Relaxed structures: AlOCl

A uniaxial stress strained AlOCl along [100]. Positive strain is tensile. The atoms and the rest of the lattice relaxed, so that the only stress is the imposed one.

AlOCl (Pmmn), relaxed in PBE+D3(BJ) (VASP):
{"group": "Pmmn", "origin": 2, "cell": {"a": 3.149, "b": 3.635, "c": 7.825}, "sites": [["Al", "2b", 0.25, 0.75, 0.8938], ["Cl", "2a", 0.25, 0.25, 0.3204], ["O", "2a", 0.25, 0.25, 0.9497]]}

AlOCl (Pmmn), relaxed in PBE+D3 (CP2K):
{"group": "Pmmn", "origin": 2, "cell": {"a": 3.156, "b": 3.63, "c": 7.901}, "sites": [["Al", "2b", 0.25, 0.75, 0.8948], ["Cl", "2a", 0.25, 0.25, 0.3176], ["O", "2a", 0.25, 0.25, 0.9502]]}

AlOCl (Pmmn), -2% uniaxial strain along [100], relaxed in PBE+D3(BJ) (VASP):
{"group": "Pmmn", "origin": 2, "cell": {"a": 3.086, "b": 3.658, "c": 7.85}, "sites": [["Al", "2b", 0.25, 0.75, 0.8945], ["Cl", "2a", 0.25, 0.25, 0.3206], ["O", "2a", 0.25, 0.25, 0.9492]]}

AlOCl (Pmmn), -2% uniaxial strain along [100], relaxed in r2SCAN+rVV10 (VASP):
{"group": "Pmmn", "origin": 2, "cell": {"a": 3.075, "b": 3.632, "c": 7.777}, "sites": [["Al", "2b", 0.25, 0.75, 0.8946], ["Cl", "2a", 0.25, 0.25, 0.3216], ["O", "2a", 0.25, 0.25, 0.9495]]}

AlOCl (Pmmn), -2% uniaxial strain along [100], relaxed in PBE+D3 (CP2K):
{"group": "Pmmn", "origin": 2, "cell": {"a": 3.093, "b": 3.654, "c": 7.927}, "sites": [["Al", "2b", 0.25, 0.75, 0.8956], ["Cl", "2a", 0.25, 0.25, 0.3177], ["O", "2a", 0.25, 0.25, 0.9498]]}

AlOCl (Pmmn), -1% uniaxial strain along [100], relaxed in PBE+D3(BJ) (VASP):
{"group": "Pmmn", "origin": 2, "cell": {"a": 3.118, "b": 3.647, "c": 7.837}, "sites": [["Al", "2b", 0.25, 0.75, 0.8942], ["Cl", "2a", 0.25, 0.25, 0.3205], ["O", "2a", 0.25, 0.25, 0.9495]]}

AlOCl (Pmmn), -1% uniaxial strain along [100], relaxed in r2SCAN+rVV10 (VASP):
{"group": "Pmmn", "origin": 2, "cell": {"a": 3.106, "b": 3.622, "c": 7.762}, "sites": [["Al", "2b", 0.25, 0.75, 0.8943], ["Cl", "2a", 0.25, 0.25, 0.3215], ["O", "2a", 0.25, 0.25, 0.9498]]}

AlOCl (Pmmn), -1% uniaxial strain along [100], relaxed in PBE+D3 (CP2K):
{"group": "Pmmn", "origin": 2, "cell": {"a": 3.124, "b": 3.642, "c": 7.915}, "sites": [["Al", "2b", 0.25, 0.75, 0.8953], ["Cl", "2a", 0.25, 0.25, 0.3176], ["O", "2a", 0.25, 0.25, 0.95]]}

AlOCl (Pmmn), +1% uniaxial strain along [100], relaxed in PBE+D3(BJ) (VASP):
{"group": "Pmmn", "origin": 2, "cell": {"a": 3.181, "b": 3.623, "c": 7.812}, "sites": [["Al", "2b", 0.25, 0.75, 0.8934], ["Cl", "2a", 0.25, 0.25, 0.3203], ["O", "2a", 0.25, 0.25, 0.9499]]}

AlOCl (Pmmn), +1% uniaxial strain along [100], relaxed in r2SCAN+rVV10 (VASP):
{"group": "Pmmn", "origin": 2, "cell": {"a": 3.169, "b": 3.599, "c": 7.737}, "sites": [["Al", "2b", 0.25, 0.75, 0.8936], ["Cl", "2a", 0.25, 0.25, 0.3213], ["O", "2a", 0.25, 0.25, 0.9503]]}

AlOCl (Pmmn), +1% uniaxial strain along [100], relaxed in PBE+D3 (CP2K):
{"group": "Pmmn", "origin": 2, "cell": {"a": 3.187, "b": 3.618, "c": 7.89}, "sites": [["Al", "2b", 0.25, 0.75, 0.8944], ["Cl", "2a", 0.25, 0.25, 0.3175], ["O", "2a", 0.25, 0.25, 0.9503]]}

AlOCl (Pmmn), +2% uniaxial strain along [100], relaxed in PBE+D3(BJ) (VASP):
{"group": "Pmmn", "origin": 2, "cell": {"a": 3.212, "b": 3.611, "c": 7.8}, "sites": [["Al", "2b", 0.25, 0.75, 0.893], ["Cl", "2a", 0.25, 0.25, 0.3202], ["O", "2a", 0.25, 0.25, 0.9501]]}

AlOCl (Pmmn), +2% uniaxial strain along [100], relaxed in r2SCAN+rVV10 (VASP):
{"group": "Pmmn", "origin": 2, "cell": {"a": 3.2, "b": 3.588, "c": 7.724}, "sites": [["Al", "2b", 0.25, 0.75, 0.8932], ["Cl", "2a", 0.25, 0.25, 0.3213], ["O", "2a", 0.25, 0.25, 0.9504]]}

AlOCl (Pmmn), +2% uniaxial strain along [100], relaxed in PBE+D3 (CP2K):
{"group": "Pmmn", "origin": 2, "cell": {"a": 3.219, "b": 3.606, "c": 7.879}, "sites": [["Al", "2b", 0.25, 0.75, 0.894], ["Cl", "2a", 0.25, 0.25, 0.3174], ["O", "2a", 0.25, 0.25, 0.9504]]}

AlOCl (Pmmn), +2% uniaxial strain along [100], other dimensions held, relaxed in PBE+D3(BJ) (VASP):
{"group": "Pmmn", "origin": 2, "cell": {"a": 3.212, "b": 3.635, "c": 7.825}, "sites": [["Al", "2b", 0.25, 0.75, 0.894], ["Cl", "2a", 0.25, 0.25, 0.3188], ["O", "2a", 0.25, 0.25, 0.9504]]}

AlOCl (Pmmn), +2% uniaxial strain along [100], other dimensions held, relaxed in r2SCAN+rVV10 (VASP):
{"group": "Pmmn", "origin": 2, "cell": {"a": 3.2, "b": 3.611, "c": 7.752}, "sites": [["Al", "2b", 0.25, 0.75, 0.8942], ["Cl", "2a", 0.25, 0.25, 0.3198], ["O", "2a", 0.25, 0.25, 0.9507]]}

AlOCl (Pmmn), +2% uniaxial strain along [100], other dimensions held, relaxed in PBE+D3 (CP2K):
{"group": "Pmmn", "origin": 2, "cell": {"a": 3.219, "b": 3.63, "c": 7.902}, "sites": [["Al", "2b", 0.25, 0.75, 0.895], ["Cl", "2a", 0.25, 0.25, 0.3161], ["O", "2a", 0.25, 0.25, 0.9507]]}
